Tetragonal Pt4Se from first principles

Pt4Se was derived from Pd4Se (P-421c) by replacing Pd by Pt.

How was it computed?
PBEsol: plane-wave DFT (VASP), gave the structure

Computing times, on virtual CPUs of a shared Intel Xeon server
Method | k-points | One run
PBEsol (VASP) | 7×7×6 | 1.9 min on 1 CPU
rMS-RPBEl (VASP) | 7×7×6 | 91 s on 2 CPUs
r2SCAN (VASP) | 7×7×6 | 4.1 min on 2 CPUs
One run is the wall time to compute the 10-atom cell from scratch, at fixed geometry with those k-points, plus any analysis of its bands, orbitals and charges, which differs between methods.

A machine-learned potential finds that this structure, once disturbed, distorts and gains at least 100 meV per atom. The density of states is a broadened average over interpolated bands, and can be 20% or more from the value at the Fermi level itself.

What does the calculation predict?
Method | Formation energy (eV/atom) | Volume per atom (Å³) | Density of states within 0.4 eV of E_F (states/eV per atom)
PBEsol | 0.137 | 15.82 | 0.61

It has no band gap in PBEsol, and the states at the Fermi level are mainly Pt d. The machine-learned potential SevenNet-0 has no result, as it relaxes the crystal to another structure.

What is known of its stability?
In PBEsol it is unstable against its elements.

Where are the atoms?
Tetragonal, P-421c (No. 114), with a = 5.433 Å, c = 5.360 Å
Se 2a (0, 0, 0)
Pt 8e (0.111, 0.279, 0.365)